Relaxed structures: WSTe

Sheets with different numbers of (0001) layers were taken from layered WSTe, stacked as in the bulk. Indices refer to the conventional cell of the ordered crystal (R3m). Each sheet stands free in vacuum, and its atoms and in-plane lattice relaxed.

WSTe (R3m), relaxed in LDA (SIESTA):
{"group": "R3m", "cell": {"a": 3.32, "c": 19.071}, "sites": [["S", "3a", 0, 0, 0.2482], ["Te", "3a", 0, 0, 0.4261], ["W", "3a", 0, 0, 0.9917]]}

A sheet of WSTe (R3m), 2 layers, relaxed in LDA (SIESTA):
6
Lattice="3.3172 0 0 -1.6586 2.8728 0 0 0 22.7848" pbc="T T F"
Te 1.659 0.958 6.507
W 0 0 8.429
S 1.659 0.958 9.901
Te 0 1.915 12.884
W 1.659 0.958 14.804
S 0 1.915 16.276

A sheet of WSTe (R3m), 3 layers, relaxed in LDA (SIESTA):
9
Lattice="3.3225 0 0 -1.6612 2.8774 0 0 0 29.1622" pbc="T T F"
Te 1.661 0.959 6.512
W 0 0 8.429
S 1.661 0.959 9.894
Te 0 1.918 12.887
W 1.661 0.959 14.809
S 0 1.918 16.277
Te 0 0 19.261
W 0 1.918 21.183
S 0 0 22.647

A sheet of WSTe (R3m), 4 layers, relaxed in LDA (SIESTA):
12
Lattice="3.3223 0 0 -1.6612 2.8772 0 0 0 35.5396" pbc="T T F"
Te 1.661 0.959 6.523
W 0 0 8.443
S 1.661 0.959 9.906
Te 0 1.918 12.888
W 1.661 0.959 14.812
S 0 1.918 16.279
Te 0 0 19.264
W 0 1.918 21.189
S 0 0 22.654
Te 1.661 0.959 25.621
W 0 0 27.545
S 1.661 0.959 29.007
